Relaxed structures: CuZnSn2O6

In CuZnSn2O6, every Sn atom was replaced by Ti, Ge or Pb. Each began in the structure of CuZnSn2O6, and the atoms and the lattice relaxed within its symmetry.

CuZnSn2O6 (R3), spin-polarized, unstable to distortion according to a learned potential, relaxed in PBE (VASP):
{"group": "R3", "cell": {"a": 5.336, "c": 14.224}, "sites": [["Cu", "3a", 0, 0, 0.7937], ["O", "9b", 0.033, 0.3612, 0.0688], ["O", "9b", 0.0369, 0.6756, 0.5687], ["Sn", "3a", 0, 0, 0.0033], ["Sn", "3a", 0, 0, 0.5002], ["Zn", "3a", 0, 0, 0.2852]]}

CuZnGe2O6 (R3), held on the lattice of CuZnSn2O6, spin-polarized, relaxed in PBE (VASP):
{"group": "R3", "cell": {"a": 5.336, "c": 14.224}, "sites": [["Cu", "3a", 0, 0, 0.201], ["Ge", "3a", 0, 0, 0.4929], ["Ge", "3a", 0, 0, 0.9834], ["O", "9b", 0.0091, 0.6292, 0.7704], ["O", "9b", 0.0135, 0.3823, 0.268], ["Zn", "3a", 0, 0, 0.7127]]}
